Computed properties of Mo3VSe4Te4 (Pm)

The starting structure is that of MoTe2 (P6_3/mmc), with 1/2 of the Te replaced by Se and 1/4 of the Mo replaced by V in one ordered arrangement.

r2SCAN+rVV10: meta-GGA DFT (VASP), gave the structure
rev-vdW-DF2: plane-wave DFT (VASP), relaxed for itself
LDA: plane-wave DFT (GPAW), at the r2SCAN+rVV10 geometry

Computing times, on virtual CPUs of a shared Intel Xeon server
Method | k-points | One run
r2SCAN+rVV10 (VASP) | 6×10×3 | not given
rev-vdW-DF2 (VASP) | 6×10×3 | not given
LDA (GPAW) | 6×10×3 | 4.4 min on 6 CPUs
r2SCAN (VASP) | 6×10×3 | not given
OFR2 (VASP) | 6×10×3 | not given
PBEsol+DMFT (w2dynamics) | 10×6×2 | not given
One run is the wall time to compute the 12-atom cell from scratch, at fixed geometry with those k-points, plus any analysis of its bands, orbitals and charges, which differs between methods. DMFT's k-points and times are for primitive cells, which can have fewer atoms, and one run covers its bands and all the iterations of its loop.

The density of states is a broadened average over interpolated bands, and can be 20% or more from the value at the Fermi level itself. The k-mesh alone can make changes of about 3% in the density of states, so its trend here is hardly resolved.

Property | r2SCAN+rVV10 | rev-vdW-DF2 | LDA
Formation energy (eV/atom) | −0.517 | −0.458 | n/a
Volume per atom (Å³) | 23.30 | 22.90 | n/a
Density of states within 0.4 eV of E_F (states/eV per atom) | 0.35 | 0.40 | 0.40

It has no band gap in r2SCAN+rVV10, and the states at the Fermi level are mainly V d and Mo d. The hybrid HSE06 in the program VASP has no result, as it failed a test of convergence. Dynamical mean-field theory (PBEsol+DMFT in w2dynamics; U = 3.2 eV and J = 0.53 eV on Mo d; U = 4.9 eV and J = 0.64 eV on V d; a static U of 3 eV on Se p and 2 eV on Te p) describes the paramagnet at 600 K. Such results depend on U and J, and some true Mott insulators stay metals. The paramagnet is a Fermi liquid. It has a mass enhancement of 1.3 and no large unscreened d moment.

The crystal is monoclinic (Pm). Its primitive cell in extended XYZ format, in Å:
12
Lattice="0 5.9348 0.0035 3.4322 0 0 0 -0.5598 -13.7273" pbc="T T T"
V 1.716 0.757 -3.418
Se 1.716 4.788 -4.991
Se 0 3.601 -8.662
Se 0 1.743 -1.926
Se 0 3.591 -11.944
Mo 1.716 4.518 -10.313
Mo 0 3.807 -3.402
Mo 0 1.669 -10.302
Te 1.716 0.604 -8.494
Te 1.716 4.775 -1.539
Te 1.716 0.622 -12.128
Te 0 1.775 -5.224